Trigonal Li3MnF7 from first principles

The starting structure is Materials Project mp-759724.

VASP relaxed the atoms and the lattice in PBE+U, with PBE PAW potentials (Li_sv, F, Mn_pv), a 520 eV cutoff, Gaussian smearing of 0.05 eV, U = 3.9 eV on Mn d and 5×5×5 k-points along the computed cell's own vectors. r2SCAN was run once at that geometry, with no U, from the same starting spins. The spins are collinear and spin–orbit coupling is left out, so no moment has an orbital part. An atom's moment is the part within a sphere round it, so the atoms' moments needn't add up to the cell's. In a test, such moments on V to Ni lay typically 0.2 to 0.4 μB from measured ordered moments. In a test, a search of spin orders like the one below ended with antiparallel spins for three in four known antiferromagnets, and with parallel ones for seven in eight ferromagnets.

Computing times, on virtual CPUs of a shared Intel Xeon server
Method | k-points | Work | Runs | Total CPU time
PBE+U (VASP) | 5×5×5 | 1 cell of 11 atoms, relaxed | 6 | 2.8 h
r2SCAN (VASP) | 5×5×5 | 1 cell of 11 atoms, fixed geometry | 1 | 14 min
A total includes any relaxation, mostly from another method's geometry, and further runs for band edges, spin states, other properties or references, whose cells and meshes can differ.

The PBE+U formation energy is against the pure elements, each relaxed by the same method but with no U on Mn. It includes the fitted corrections of Wang et al. (2021) that the Materials Project uses: −0.462 eV for each F and −1.668 eV for each Mn. In a test on known compounds, such values lay typically 0.05 eV per atom from measured enthalpies, and over 0.18 in one case of ten. It doesn't show whether the crystal is stable against other compounds.

The crystal is trigonal (R3m). Its 11-atom cell in POSCAR format:
Li3MnF7
1.0
3.0536 1.763 4.4739
-3.0536 1.763 4.4739
0 -3.526 4.4739
Li F Mn
3 7 1
Direct
0.0994 0.6235 0.6235
0.6235 0.6235 0.0994
0.6235 0.0994 0.6235
0.2094 0.7845 0.7845
0.7845 0.7845 0.2094
0.7845 0.2094 0.7845
0.7459 0.7459 0.7459
0.7892 0.2305 0.2305
0.2305 0.7892 0.2305
0.2305 0.2305 0.7892
0.0023 0.0023 0.0023

Spin moments in μB, in the same order of atoms:
PBE+U: 0.00 0.00 0.00 0.00 0.00 0.00 0.00 −0.01 −0.01 −0.01 2.97
r2SCAN: 0.00 0.00 0.00 0.03 0.03 0.03 0.00 0.01 0.01 0.01 2.82

Property | Method and value
Net spin moment of the 11-atom cell | PBE+U gives 3.00 μB, r2SCAN gives 3.00 μB
Formation energy | PBE+U gives −2.897 eV/atom
Volume | PBE+U gives 13.14 Å³ per atom

In PBE+U the state given has parallel spins, and a gap at the computed k-points. Its spins started with sizes of 5 μB on Mn. The crystal was first relaxed from a start with parallel spins, and two other patterns of signs were then tried at that geometry. The first state is the one given. The nearest other had antiparallel spins that cancel, and lay within 1 meV per atom of Mn of it, above or below. So small a difference leaves the true order open. The relaxation kept the symmetry of the atoms and their starting spins. Any distortions of under 0.02 Å were then averaged out.